Relaxed structures: Ca2PF

Biaxial strain was applied to Ca2PF in the (001) plane. Positive strain is tensile. Indices refer to the conventional cell of the ordered crystal (Pmmn). The atoms and the rest of the lattice relaxed, so that the only stress is the imposed one.

Ca2PF (Pmmn), relaxed in HSE06 (our DFT code):
{"group": "Pmmn", "origin": 2, "cell": {"a": 3.888, "b": 4.278, "c": 10.271}, "sites": [["Ca", "2a", 0.25, 0.25, 0.8898], ["Ca", "2b", 0.25, 0.75, 0.6159], ["F", "2a", 0.25, 0.25, 0.5287], ["P", "2a", 0.25, 0.25, 0.1768]]}

Ca2PF (Pmmn), relaxed in rVV10 (VASP):
{"group": "Pmmn", "origin": 2, "cell": {"a": 3.892, "b": 4.29, "c": 10.206}, "sites": [["Ca", "2a", 0.25, 0.25, 0.8889], ["Ca", "2b", 0.25, 0.75, 0.6149], ["F", "2a", 0.25, 0.25, 0.53], ["P", "2a", 0.25, 0.25, 0.1769]]}

Ca2PF (Pmmn), relaxed in MS1 (VASP):
{"group": "Pmmn", "origin": 2, "cell": {"a": 3.914, "b": 4.317, "c": 10.316}, "sites": [["Ca", "2a", 0.25, 0.25, 0.8896], ["Ca", "2b", 0.25, 0.75, 0.6156], ["F", "2a", 0.25, 0.25, 0.5284], ["P", "2a", 0.25, 0.25, 0.1769]]}

Ca2PF (Pmmn), relaxed in r2SCAN+D3(BJ) (our DFT code):
{"group": "Pmmn", "origin": 2, "cell": {"a": 3.864, "b": 4.258, "c": 10.137}, "sites": [["Ca", "2a", 0.25, 0.25, 0.8885], ["Ca", "2b", 0.25, 0.75, 0.6145], ["F", "2a", 0.25, 0.25, 0.5295], ["P", "2a", 0.25, 0.25, 0.1772]]}

Ca2PF (Pmmn), relaxed in r2SCANh (our DFT code):
{"group": "Pmmn", "origin": 2, "cell": {"a": 3.884, "b": 4.273, "c": 10.21}, "sites": [["Ca", "2a", 0.25, 0.25, 0.8889], ["Ca", "2b", 0.25, 0.75, 0.6144], ["F", "2a", 0.25, 0.25, 0.5287], ["P", "2a", 0.25, 0.25, 0.1774]]}

Ca2PF (Pmmn), relaxed in PBEsol+D3 (SIESTA):
{"group": "Pmmn", "origin": 2, "cell": {"a": 3.831, "b": 4.223, "c": 10.068}, "sites": [["Ca", "2a", 0.25, 0.25, 0.8886], ["Ca", "2b", 0.25, 0.75, 0.6145], ["F", "2a", 0.25, 0.25, 0.5282], ["P", "2a", 0.25, 0.25, 0.1771]]}

Ca2PF (Pmmn), +1% biaxial strain in the (001) plane, relaxed in HSE06 (our DFT code):
{"group": "Pmmn", "origin": 2, "cell": {"a": 3.927, "b": 4.321, "c": 10.188}, "sites": [["Ca", "2a", 0.25, 0.25, 0.8894], ["Ca", "2b", 0.25, 0.75, 0.6148], ["F", "2a", 0.25, 0.25, 0.5303], ["P", "2a", 0.25, 0.25, 0.1772]]}

Ca2PF (Pmmn), +1% biaxial strain in the (001) plane, relaxed in PBEsol (our DFT code):
{"group": "Pmmn", "origin": 2, "cell": {"a": 3.886, "b": 4.279, "c": 10.079}, "sites": [["Ca", "2a", 0.25, 0.25, 0.8888], ["Ca", "2b", 0.25, 0.75, 0.6141], ["F", "2a", 0.25, 0.25, 0.5301], ["P", "2a", 0.25, 0.25, 0.177]]}

Ca2PF (Pmmn), +1% biaxial strain in the (001) plane, relaxed in r2SCAN (our DFT code):
{"group": "Pmmn", "origin": 2, "cell": {"a": 3.924, "b": 4.32, "c": 10.118}, "sites": [["Ca", "2a", 0.25, 0.25, 0.8882], ["Ca", "2b", 0.25, 0.75, 0.6133], ["F", "2a", 0.25, 0.25, 0.5308], ["P", "2a", 0.25, 0.25, 0.1777]]}

Ca2PF (Pmmn), +1% biaxial strain in the (001) plane, relaxed in rVV10 (VASP):
{"group": "Pmmn", "origin": 2, "cell": {"a": 3.931, "b": 4.332, "c": 10.114}, "sites": [["Ca", "2a", 0.25, 0.25, 0.8882], ["Ca", "2b", 0.25, 0.75, 0.6136], ["F", "2a", 0.25, 0.25, 0.5318], ["P", "2a", 0.25, 0.25, 0.1774]]}

Ca2PF (Pmmn), +1% biaxial strain in the (001) plane, relaxed in MS1 (VASP):
{"group": "Pmmn", "origin": 2, "cell": {"a": 3.953, "b": 4.36, "c": 10.232}, "sites": [["Ca", "2a", 0.25, 0.25, 0.889], ["Ca", "2b", 0.25, 0.75, 0.6144], ["F", "2a", 0.25, 0.25, 0.53], ["P", "2a", 0.25, 0.25, 0.1773]]}

Ca2PF (Pmmn), +1% biaxial strain in the (001) plane, relaxed in r2SCAN+D3(BJ) (our DFT code):
{"group": "Pmmn", "origin": 2, "cell": {"a": 3.903, "b": 4.301, "c": 10.045}, "sites": [["Ca", "2a", 0.25, 0.25, 0.8877], ["Ca", "2b", 0.25, 0.75, 0.6131], ["F", "2a", 0.25, 0.25, 0.5314], ["P", "2a", 0.25, 0.25, 0.1777]]}

Ca2PF (Pmmn), +1% biaxial strain in the (001) plane, relaxed in r2SCANh (our DFT code):
{"group": "Pmmn", "origin": 2, "cell": {"a": 3.923, "b": 4.315, "c": 10.122}, "sites": [["Ca", "2a", 0.25, 0.25, 0.8883], ["Ca", "2b", 0.25, 0.75, 0.6132], ["F", "2a", 0.25, 0.25, 0.5304], ["P", "2a", 0.25, 0.25, 0.1779]]}

Ca2PF (Pmmn), +1% biaxial strain in the (001) plane, relaxed in PBEsol+D3 (SIESTA):
{"group": "Pmmn", "origin": 2, "cell": {"a": 3.869, "b": 4.265, "c": 9.973}, "sites": [["Ca", "2a", 0.25, 0.25, 0.8877], ["Ca", "2b", 0.25, 0.75, 0.613], ["F", "2a", 0.25, 0.25, 0.5301], ["P", "2a", 0.25, 0.25, 0.1777]]}

Ca2PF (Pmmn), +2% biaxial strain in the (001) plane, relaxed in HSE06 (our DFT code):
{"group": "Pmmn", "origin": 2, "cell": {"a": 3.966, "b": 4.364, "c": 10.102}, "sites": [["Ca", "2a", 0.25, 0.25, 0.8888], ["Ca", "2b", 0.25, 0.75, 0.6135], ["F", "2a", 0.25, 0.25, 0.5321], ["P", "2a", 0.25, 0.25, 0.1777]]}

Ca2PF (Pmmn), +2% biaxial strain in the (001) plane, relaxed in PBEsol (our DFT code):
{"group": "Pmmn", "origin": 2, "cell": {"a": 3.924, "b": 4.322, "c": 9.986}, "sites": [["Ca", "2a", 0.25, 0.25, 0.8881], ["Ca", "2b", 0.25, 0.75, 0.6127], ["F", "2a", 0.25, 0.25, 0.5321], ["P", "2a", 0.25, 0.25, 0.1776]]}

Ca2PF (Pmmn), +2% biaxial strain in the (001) plane, relaxed in r2SCAN (our DFT code):
{"group": "Pmmn", "origin": 2, "cell": {"a": 3.963, "b": 4.363, "c": 10.023}, "sites": [["Ca", "2a", 0.25, 0.25, 0.8875], ["Ca", "2b", 0.25, 0.75, 0.6118], ["F", "2a", 0.25, 0.25, 0.5329], ["P", "2a", 0.25, 0.25, 0.1784]]}

Ca2PF (Pmmn), +2% biaxial strain in the (001) plane, relaxed in rVV10 (VASP):
{"group": "Pmmn", "origin": 2, "cell": {"a": 3.97, "b": 4.375, "c": 10.017}, "sites": [["Ca", "2a", 0.25, 0.25, 0.8874], ["Ca", "2b", 0.25, 0.75, 0.6121], ["F", "2a", 0.25, 0.25, 0.5339], ["P", "2a", 0.25, 0.25, 0.178]]}

Ca2PF (Pmmn), +2% biaxial strain in the (001) plane, relaxed in MS1 (VASP):
{"group": "Pmmn", "origin": 2, "cell": {"a": 3.992, "b": 4.403, "c": 10.144}, "sites": [["Ca", "2a", 0.25, 0.25, 0.8884], ["Ca", "2b", 0.25, 0.75, 0.6132], ["F", "2a", 0.25, 0.25, 0.5318], ["P", "2a", 0.25, 0.25, 0.1779]]}

Ca2PF (Pmmn), +2% biaxial strain in the (001) plane, relaxed in r2SCAN+D3(BJ) (our DFT code):
{"group": "Pmmn", "origin": 2, "cell": {"a": 3.941, "b": 4.343, "c": 9.947}, "sites": [["Ca", "2a", 0.25, 0.25, 0.8869], ["Ca", "2b", 0.25, 0.75, 0.6116], ["F", "2a", 0.25, 0.25, 0.5336], ["P", "2a", 0.25, 0.25, 0.1784]]}

Ca2PF (Pmmn), +2% biaxial strain in the (001) plane, relaxed in r2SCANh (our DFT code):
{"group": "Pmmn", "origin": 2, "cell": {"a": 3.962, "b": 4.358, "c": 10.029}, "sites": [["Ca", "2a", 0.25, 0.25, 0.8876], ["Ca", "2b", 0.25, 0.75, 0.6117], ["F", "2a", 0.25, 0.25, 0.5324], ["P", "2a", 0.25, 0.25, 0.1785]]}

Ca2PF (Pmmn), +2% biaxial strain in the (001) plane, relaxed in PBEsol+D3 (SIESTA):
{"group": "Pmmn", "origin": 2, "cell": {"a": 3.907, "b": 4.308, "c": 9.866}, "sites": [["Ca", "2a", 0.25, 0.25, 0.8866], ["Ca", "2b", 0.25, 0.75, 0.6113], ["F", "2a", 0.25, 0.25, 0.5325], ["P", "2a", 0.25, 0.25, 0.1785]]}

Ca2PF (Pmmn), +3% biaxial strain in the (001) plane, relaxed in HSE06 (our DFT code):
{"group": "Pmmn", "origin": 2, "cell": {"a": 4.005, "b": 4.406, "c": 10.011}, "sites": [["Ca", "2a", 0.25, 0.25, 0.8882], ["Ca", "2b", 0.25, 0.75, 0.6122], ["F", "2a", 0.25, 0.25, 0.5342], ["P", "2a", 0.25, 0.25, 0.1784]]}

Ca2PF (Pmmn), +3% biaxial strain in the (001) plane, relaxed in PBEsol (our DFT code):
{"group": "Pmmn", "origin": 2, "cell": {"a": 3.963, "b": 4.364, "c": 9.888}, "sites": [["Ca", "2a", 0.25, 0.25, 0.8872], ["Ca", "2b", 0.25, 0.75, 0.6112], ["F", "2a", 0.25, 0.25, 0.5344], ["P", "2a", 0.25, 0.25, 0.1783]]}

Ca2PF (Pmmn), +3% biaxial strain in the (001) plane, relaxed in r2SCAN (our DFT code):
{"group": "Pmmn", "origin": 2, "cell": {"a": 4.002, "b": 4.405, "c": 9.921}, "sites": [["Ca", "2a", 0.25, 0.25, 0.8866], ["Ca", "2b", 0.25, 0.75, 0.6102], ["F", "2a", 0.25, 0.25, 0.5353], ["P", "2a", 0.25, 0.25, 0.1792]]}

Ca2PF (Pmmn), +3% biaxial strain in the (001) plane, relaxed in rVV10 (VASP):
{"group": "Pmmn", "origin": 2, "cell": {"a": 4.009, "b": 4.418, "c": 9.912}, "sites": [["Ca", "2a", 0.25, 0.25, 0.8865], ["Ca", "2b", 0.25, 0.75, 0.6105], ["F", "2a", 0.25, 0.25, 0.5364], ["P", "2a", 0.25, 0.25, 0.1789]]}

Ca2PF (Pmmn), +3% biaxial strain in the (001) plane, relaxed in MS1 (VASP):
{"group": "Pmmn", "origin": 2, "cell": {"a": 4.031, "b": 4.446, "c": 10.048}, "sites": [["Ca", "2a", 0.25, 0.25, 0.8876], ["Ca", "2b", 0.25, 0.75, 0.6118], ["F", "2a", 0.25, 0.25, 0.5341], ["P", "2a", 0.25, 0.25, 0.1786]]}

Ca2PF (Pmmn), +3% biaxial strain in the (001) plane, relaxed in r2SCAN+D3(BJ) (our DFT code):
{"group": "Pmmn", "origin": 2, "cell": {"a": 3.98, "b": 4.386, "c": 9.839}, "sites": [["Ca", "2a", 0.25, 0.25, 0.8858], ["Ca", "2b", 0.25, 0.75, 0.6098], ["F", "2a", 0.25, 0.25, 0.5363], ["P", "2a", 0.25, 0.25, 0.1793]]}

Ca2PF (Pmmn), +3% biaxial strain in the (001) plane, relaxed in r2SCANh (our DFT code):
{"group": "Pmmn", "origin": 2, "cell": {"a": 4.0, "b": 4.401, "c": 9.928}, "sites": [["Ca", "2a", 0.25, 0.25, 0.8867], ["Ca", "2b", 0.25, 0.75, 0.6101], ["F", "2a", 0.25, 0.25, 0.5348], ["P", "2a", 0.25, 0.25, 0.1793]]}

Ca2PF (Pmmn), +3% biaxial strain in the (001) plane, relaxed in PBEsol+D3 (SIESTA):
{"group": "Pmmn", "origin": 2, "cell": {"a": 3.946, "b": 4.35, "c": 9.749}, "sites": [["Ca", "2a", 0.25, 0.25, 0.8852], ["Ca", "2b", 0.25, 0.75, 0.6093], ["F", "2a", 0.25, 0.25, 0.5354], ["P", "2a", 0.25, 0.25, 0.1795]]}

Ca2PF (Pmmn), +3% biaxial strain in the (001) plane, other dimensions held, relaxed in HSE06 (our DFT code):
{"group": "Pmmn", "origin": 2, "cell": {"a": 4.005, "b": 4.406, "c": 10.27}, "sites": [["Ca", "2a", 0.25, 0.25, 0.89], ["Ca", "2b", 0.25, 0.75, 0.6142], ["F", "2a", 0.25, 0.25, 0.5308], ["P", "2a", 0.25, 0.25, 0.1774]]}

Ca2PF (Pmmn), +3% biaxial strain in the (001) plane, other dimensions held, relaxed in PBEsol (our DFT code):
{"group": "Pmmn", "origin": 2, "cell": {"a": 3.963, "b": 4.364, "c": 10.167}, "sites": [["Ca", "2a", 0.25, 0.25, 0.8893], ["Ca", "2b", 0.25, 0.75, 0.6133], ["F", "2a", 0.25, 0.25, 0.5305], ["P", "2a", 0.25, 0.25, 0.1773]]}

Ca2PF (Pmmn), +3% biaxial strain in the (001) plane, other dimensions held, relaxed in r2SCAN (our DFT code):
{"group": "Pmmn", "origin": 2, "cell": {"a": 4.002, "b": 4.405, "c": 10.209}, "sites": [["Ca", "2a", 0.25, 0.25, 0.8888], ["Ca", "2b", 0.25, 0.75, 0.6125], ["F", "2a", 0.25, 0.25, 0.5312], ["P", "2a", 0.25, 0.25, 0.178]]}

Ca2PF (Pmmn), +3% biaxial strain in the (001) plane, other dimensions held, relaxed in rVV10 (VASP):
{"group": "Pmmn", "origin": 2, "cell": {"a": 4.009, "b": 4.418, "c": 10.206}, "sites": [["Ca", "2a", 0.25, 0.25, 0.8888], ["Ca", "2b", 0.25, 0.75, 0.6127], ["F", "2a", 0.25, 0.25, 0.532], ["P", "2a", 0.25, 0.25, 0.1777]]}

Ca2PF (Pmmn), +3% biaxial strain in the (001) plane, other dimensions held, relaxed in MS1 (VASP):
{"group": "Pmmn", "origin": 2, "cell": {"a": 4.031, "b": 4.446, "c": 10.318}, "sites": [["Ca", "2a", 0.25, 0.25, 0.8897], ["Ca", "2b", 0.25, 0.75, 0.6139], ["F", "2a", 0.25, 0.25, 0.5305], ["P", "2a", 0.25, 0.25, 0.1776]]}

Ca2PF (Pmmn), +3% biaxial strain in the (001) plane, other dimensions held, relaxed in r2SCAN+D3(BJ) (our DFT code):
{"group": "Pmmn", "origin": 2, "cell": {"a": 3.98, "b": 4.386, "c": 10.137}, "sites": [["Ca", "2a", 0.25, 0.25, 0.8883], ["Ca", "2b", 0.25, 0.75, 0.6123], ["F", "2a", 0.25, 0.25, 0.5318], ["P", "2a", 0.25, 0.25, 0.1781]]}

Ca2PF (Pmmn), +3% biaxial strain in the (001) plane, other dimensions held, relaxed in r2SCANh (our DFT code):
{"group": "Pmmn", "origin": 2, "cell": {"a": 4.0, "b": 4.401, "c": 10.211}, "sites": [["Ca", "2a", 0.25, 0.25, 0.8888], ["Ca", "2b", 0.25, 0.75, 0.6124], ["F", "2a", 0.25, 0.25, 0.5308], ["P", "2a", 0.25, 0.25, 0.1782]]}

Ca2PF (Pmmn), +3% biaxial strain in the (001) plane, other dimensions held, relaxed in PBEsol+D3 (SIESTA):
{"group": "Pmmn", "origin": 2, "cell": {"a": 3.946, "b": 4.35, "c": 10.067}, "sites": [["Ca", "2a", 0.25, 0.25, 0.888], ["Ca", "2b", 0.25, 0.75, 0.6119], ["F", "2a", 0.25, 0.25, 0.5306], ["P", "2a", 0.25, 0.25, 0.1784]]}
